Relaxed structures: MgHg2S3

In MgHg2S3, every Mg atom was replaced by Be or Cd. Each began in the structure of MgHg2S3, and the atoms and the lattice relaxed within its symmetry.

MgHg2S3 (Imm2), relaxed in PBEsol (our DFT code):
{"group": "Imm2", "cell": {"a": 4.126, "b": 12.288, "c": 5.759}, "sites": [["Hg", "4d", 0, 0.335, 0.0043], ["Mg", "2a", 0, 0, 0.0003], ["S", "2b", 0, 0.5, 0.2711], ["S", "4d", 0, 0.1623, 0.247]]}

MgHg2S3 (Imm2), relaxed in LDA (CP2K):
{"group": "Imm2", "cell": {"a": 4.116, "b": 12.226, "c": 5.708}, "sites": [["Hg", "4d", 0, 0.335, 0.0034], ["Mg", "2a", 0, 0, 0.0002], ["S", "2b", 0, 0.5, 0.2694], ["S", "4d", 0, 0.1633, 0.2488]]}

BeHg2S3 (Imm2), relaxed in PBEsol (our DFT code):
{"group": "Imm2", "cell": {"a": 3.82, "b": 11.618, "c": 5.642}, "sites": [["Be", "2a", 0, 0, 0.0076], ["Hg", "4d", 0, 0.3415, 0.0101], ["S", "2b", 0, 0.5, 0.3152], ["S", "4d", 0, 0.1477, 0.2155]]}

CdHg2S3 (Imm2), relaxed in r2SCAN (our DFT code):
{"group": "Imm2", "cell": {"a": 4.185, "b": 12.539, "c": 5.903}, "sites": [["Cd", "2a", 0, 0, 0.0026], ["Hg", "4d", 0, 0.3335, 0.0044], ["S", "2b", 0, 0.5, 0.2578], ["S", "4d", 0, 0.1655, 0.2524]]}

CdHg2S3 (Imm2), relaxed in LDA (CP2K):
{"group": "Imm2", "cell": {"a": 4.122, "b": 12.346, "c": 5.812}, "sites": [["Cd", "2a", 0, 0, 0.0031], ["Hg", "4d", 0, 0.3334, 0.0041], ["S", "2b", 0, 0.5, 0.2562], ["S", "4d", 0, 0.1662, 0.2533]]}

CdHg2S3 (Imm2), held on the lattice of MgHg2S3, relaxed in r2SCAN (our DFT code):
{"group": "Imm2", "cell": {"a": 4.144, "b": 12.368, "c": 5.81}, "sites": [["Cd", "2a", 0, 0, 0.0022], ["Hg", "4d", 0, 0.3336, 0.0037], ["S", "2b", 0, 0.5, 0.2585], ["S", "4d", 0, 0.1655, 0.2529]]}

CdHg2S3 (Imm2), held on the lattice of MgHg2S3, relaxed in PBEsol (our DFT code):
{"group": "Imm2", "cell": {"a": 4.126, "b": 12.288, "c": 5.759}, "sites": [["Cd", "2a", 0, 0, 0.0024], ["Hg", "4d", 0, 0.3338, 0.0032], ["S", "2b", 0, 0.5, 0.2588], ["S", "4d", 0, 0.1658, 0.2532]]}
